Crystal record: PdS2F (C2221)

This crystal was modelled from NiO2F (C2221) by replacing Ni by Pd, then replacing O by S.

Method
We optimised the atoms and lattice with plane-wave r2SCAN in our DFT code, keeping the symmetry. For comparison we relaxed it with the hybrid HSE06 (our DFT code), PBEsol (our DFT code) and the machine-learned potential SevenNet-0.

Computing times, on virtual CPUs of a shared AMD EPYC server
Method | k-points | One run
r2SCAN (our DFT code) | 8×8×7 | 85 s on 1 CPU
PBEsol (our DFT code) | 8×8×7 | 58 s on 1 CPU
r2SCAN (our DFT code, second run) | 8×8×7 | 60 s on 1 CPU
MS-PBEl (VASP) | 8×8×7 | not given
HISS (our DFT code) | 7×7×6 | 2.3 min on 4 CPUs
HSE06 (our DFT code) | 7×7×6 | 2.1 min on 4 CPUs
SevenNet-0 | n/a | under 1 s on 1 CPU
PBEsol+DMFT (w2dynamics) | 8×8×6 | not given
One run is the wall time to compute the 8-atom cell from scratch, at fixed geometry with those k-points, plus any analysis of its bands, orbitals and charges, which differs between methods. DMFT's k-points and times are for primitive cells, which can have fewer atoms, and one run covers its bands and all the iterations of its loop.

The formation energy's elemental references include the S8 molecule. HSE06 tends to make a metal's bands too wide and its moments too large, so a GGA is often nearer to measurement. The density of states is a broadened average over interpolated bands, and can be 20% or more from the value at the Fermi level itself.

Structure
The crystal is orthorhombic (C2221). Its primitive cell in fractional coordinates:
a, b, c = 4.865, 4.865, 5.681 Å; α, β, γ = 90°, 90°, 100.74°
S 0.7886 0.5337 0.4684
S 0.2114 0.4663 0.9684
S 0.5337 0.7886 0.5316
S 0.4663 0.2114 0.0316
F 0.1386 0.1386 0.5
F 0.8614 0.8614 0
Pd 0.8155 0.1845 0.75
Pd 0.1845 0.8155 0.25

Stability
At 0 K, r2SCAN finds no imaginary vibration at the zone centre, though SevenNet-0 finds it unstable, with imaginary vibration at the zone centre (down to 75i cm⁻¹).

Properties
Property | r2SCAN | HSE06 | PBEsol | SevenNet-0
Formation energy (eV/atom) | −0.709 | −0.554 | −0.645 | −0.508
Volume per atom (Å³) | 16.51 | 16.52 | 16.01 | 16.29
Bulk modulus (GPa) | n/a | n/a | 85 | n/a
Density of states at E_F (states/eV per atom) | 0.35 | 0.27 | 0.38 | n/a
Shear modulus (GPa) | n/a | n/a | 26 | n/a
Debye temperature from elasticity (K) | n/a | n/a | 304 | n/a
Highest phonon at Γ (cm⁻¹) | 604 | 622 | 575 | 442

It has no band gap in r2SCAN, and the states at the Fermi level are mainly Pd d and S p. It has none in HISS or HSE06 either. Dynamical mean-field theory (PBEsol+DMFT in w2dynamics; U = 5.2 eV and J = 0.7 eV on Pd d; a static U of 12 eV on F p and 3 eV on S p) describes the paramagnet at 600 K. Such results depend on U and J, and some true Mott insulators stay metals. The paramagnet is a Fermi liquid. It has a mass enhancement of 1.1 and no large unscreened d moment.